Trigonal TaWMo3As5 from first principles

TaWMo3As5 was modelled from TaWMo3P5 (P3m1; itself made from MoP by substitution) by replacing P by As.

Structure relaxed by PBEsol in the program Quantum ESPRESSO. Relaxed separately: the machine-learned potential PET-OMAD-S.

Computing times, on virtual CPUs of a shared server
Method | k-points | One run
PBEsol (Quantum ESPRESSO) | 11×11×2 | 2.3 min on 8 CPUs
MS2 (VASP) | 11×11×2 | not given
PET-OMAD-S | n/a | under 1 s on 1 CPU
One run is the wall time to compute the 10-atom cell from scratch, at fixed geometry with those k-points, plus any analysis of its bands, orbitals and charges, which differs between methods.

The density of states is a broadened average over interpolated bands, and can be 20% or more from the value at the Fermi level itself.

The crystal is trigonal (P3m1). Its primitive cell in extended XYZ format, in Å:
10
Lattice="1.6635 0 2.8813 -3.3271 0 0 0 -16.8053 0" pbc="T T T"
As -1.664 -1.603 0.96
As -1.664 -5.107 0.96
As -1.664 -8.447 0.96
As -1.664 -11.77 0.96
As -1.664 -15.088 0.96
Mo 0 -16.744 0
Mo 0 -10.11 0
Mo 0 -13.428 0
Ta 0 -3.351 0
W 0 -6.781 0

Formation energy (eV/atom): PBEsol gives −0.256, PET-OMAD-S gives −0.267
Volume per atom (Å³): PBEsol gives 16.11, PET-OMAD-S gives 16.02
Bulk modulus (GPa): PET-OMAD-S gives 188
Density of states at E_F (states/eV per atom): PBEsol gives 0.46

It has no band gap in PBEsol.

At 0 K, PET-OMAD-S finds no imaginary vibration in a supercell of 40 atoms.